Relaxed structures: Se3S

The Se and S atoms of Se3S were arranged in different patterns on the sites that they share. All patterns used one cell of 8 atoms, and the atoms and the lattice relaxed.

Se3S (P1), relaxed in HSE06+D3 (VASP):
8
Lattice="5.585 -0.1102 0.0371 2.7198 4.9708 4.3847 -2.6645 -4.9902 4.373" pbc="T T T"
Se 0.036 -0.031 0.153
S -0.051 -1.513 1.838
Se 0.911 -4.137 4.473
Se 0.81 0.899 4.46
Se 2.856 -0.095 4.551
Se 0.858 -2.539 6.246
S 2.769 -1.578 6.236
Se 6.343 2.387 6.27

Se3S (P1), relaxed in r2SCAN+D3(BJ) (VASP):
8
Lattice="5.4342 -0.0892 -0.0153 2.6245 4.9266 4.1736 -2.6501 -4.9332 4.1971" pbc="T T T"
Se 0.077 0.034 0.121
S -0.013 -1.567 1.791
Se 0.769 -4.128 4.218
Se 0.689 0.847 4.214
Se 2.782 -0.014 4.299
Se 0.729 -2.434 5.991
S 2.691 -1.615 5.969
Se 6.083 2.451 5.972

Se3S (C2), C2 order with 50% unlike pairs, relaxed in HSE06+D3 (VASP):
{"group": "C2", "cell": {"a": 13.346, "b": 5.601, "c": 8.78, "beta": 130.55}, "sites": [["S", "4c", 0.0612, 0.4897, 0.1539], ["Se", "4c", 0.0796, 0.0462, 0.6788], ["Se", "4c", 0.1713, 0.161, 0.275], ["Se", "4c", 0.1728, 0.6757, 0.7725]]}

Se3S (C2), C2 order with 50% unlike pairs, relaxed in rev-vdW-DF2 (VASP):
{"group": "C2", "cell": {"a": 12.815, "b": 5.353, "c": 8.572, "beta": 131.72}, "sites": [["S", "4c", 0.0742, 0.1745, 0.6728], ["Se", "4c", 0.0911, 0.7075, 0.1963], ["Se", "4c", 0.1555, 0.801, 0.7709], ["Se", "4c", 0.1675, 0.2984, 0.2696]]}

Se3S (C2), C2 order with 50% unlike pairs, relaxed in r2SCAN+D3(BJ) (VASP):
{"group": "C2", "cell": {"a": 13.025, "b": 5.447, "c": 8.346, "beta": 129.83}, "sites": [["S", "4c", 0.0692, 0.1578, 0.6662], ["Se", "4c", 0.0879, 0.7035, 0.1902], ["Se", "4c", 0.1633, 0.8063, 0.7751], ["Se", "4c", 0.1684, 0.3138, 0.2686]]}

Se3S (C2), C2 order with 0% unlike pairs, relaxed in HSE06+D3 (VASP):
{"group": "C2", "cell": {"a": 11.279, "b": 8.798, "c": 5.586, "beta": 117.36}, "sites": [["S", "4c", 0.0454, 0.9792, 0.8853], ["Se", "4c", 0.0507, 0.481, 0.3649], ["Se", "4c", 0.1956, 0.1712, 0.0159], ["Se", "4c", 0.2125, 0.6806, 0.5273]]}

Se3S (C2), C2 order with 0% unlike pairs, relaxed in rev-vdW-DF2 (VASP):
{"group": "C2", "cell": {"a": 10.83, "b": 8.56, "c": 5.371, "beta": 117.94}, "sites": [["S", "4c", 0.0329, 0.9661, 0.8575], ["Se", "4c", 0.0425, 0.4796, 0.339], ["Se", "4c", 0.2002, 0.1763, 0.9943], ["Se", "4c", 0.2263, 0.69, 0.5308]]}

Se3S (C2), C2 order with 0% unlike pairs, relaxed in r2SCAN+D3(BJ) (VASP):
{"group": "C2", "cell": {"a": 11.164, "b": 8.385, "c": 5.446, "beta": 117.29}, "sites": [["S", "4c", 0.0381, 0.9678, 0.8699], ["Se", "4c", 0.0451, 0.4836, 0.3508], ["Se", "4c", 0.1979, 0.1724, 0.0026], ["Se", "4c", 0.2216, 0.6882, 0.5341]]}
